Computed properties of Ba3AlPO7 (P63mc)

This crystal was built from Ba3BPO7 (P63mc) by replacing B by Al.

We optimised the atoms and lattice with plane-wave r2SCAN in VASP, keeping the symmetry. We then ran the hybrid HSE06@PBE (GPAW) on the result. For comparison we relaxed it with PBE (Quantum ESPRESSO).

Computing times, on virtual CPUs of a shared server
Method | k-points | One run
r2SCAN (VASP) | 4×4×2 | not given
r2SCAN (GPAW) | 4×4×2 | 49 min on 8 CPUs
PBE (Quantum ESPRESSO) | 4×4×2 | not given
TPSS (Quantum ESPRESSO) | 4×4×2 | not given
HSE06@PBE (GPAW) | 2×2×1 | 2.8 min on 6 CPUs
One run is the wall time to compute the 24-atom cell from scratch, at fixed geometry with those k-points, plus any analysis of its bands, orbitals and charges, which differs between methods.

A machine-learned potential finds that this structure, once disturbed, distorts and gains at least 22 meV per atom. The formation energy's elemental references include orthorhombic P.

{"space_group": "P63mc (No. 186)", "abc_angstrom": [5.846, 5.846, 14.303], "angles": [90, 90, 120], "sites": [["Al", "2b", 0.6667, 0.3333, 0.2312], ["O", "6c", 0.5003, 0.0005, 0.2393], ["O", "2a", 0, 0, 0.3925], ["O", "6c", 0.2869, 0.1435, 0.037], ["P", "2a", 0, 0, 0.4994], ["Ba", "2a", 0, 0, 0.2201], ["Ba", "2b", 0.3333, 0.6667, 0.3828], ["Ba", "2b", 0.3333, 0.6667, 0.0984]]}

At 0 K, the machine-learned potential SevenNet-0 finds it unstable, with imaginary vibration at the zone centre (down to 64i cm⁻¹).

Property | r2SCAN | HSE06@PBE | PBE
Band gap (eV) | 3.81 | 4.95 | 3.38
Formation energy (eV/atom) | −3.066 | n/a | −2.759
Volume per atom (Å³) | 17.64 | n/a | 18.29
Harmonic-mean electron mass (m_e) | 0.568 | n/a | 0.515
Harmonic-mean hole mass (m_e) | 1.40 | n/a | 1.39

In r2SCAN the gap is direct; the valence edge is mainly O p; the conduction edge is mainly O s, O p and Ba s.